Relaxed structures: TaW3

In TaW3, every Ta atom was replaced by Al, Cu or Mo. Each began in the structure of TaW3, and the atoms and the lattice relaxed within its symmetry.

AlW3 (Fm-3m), relaxed in PBEsol (Quantum ESPRESSO):
{"group": "Fm-3m", "cell": {"a": 6.26}, "sites": [["Al", "4a", 0, 0, 0], ["W", "4b", 0, 0, 0.5], ["W", "8c", 0.25, 0.25, 0.25]]}

CuW3 (Fm-3m), unstable to distortion according to a learned potential, relaxed in PBEsol (Quantum ESPRESSO):
{"group": "Fm-3m", "cell": {"a": 6.184}, "sites": [["Cu", "4a", 0, 0, 0], ["W", "4b", 0, 0, 0.5], ["W", "8c", 0.25, 0.25, 0.25]]}

MoW3 (Fm-3m), held on the lattice of TaW3, relaxed in PBEsol (Quantum ESPRESSO):
{"group": "Fm-3m", "cell": {"a": 6.355}, "sites": [["Mo", "4a", 0, 0, 0], ["W", "4b", 0, 0, 0.5], ["W", "8c", 0.25, 0.25, 0.25]]}
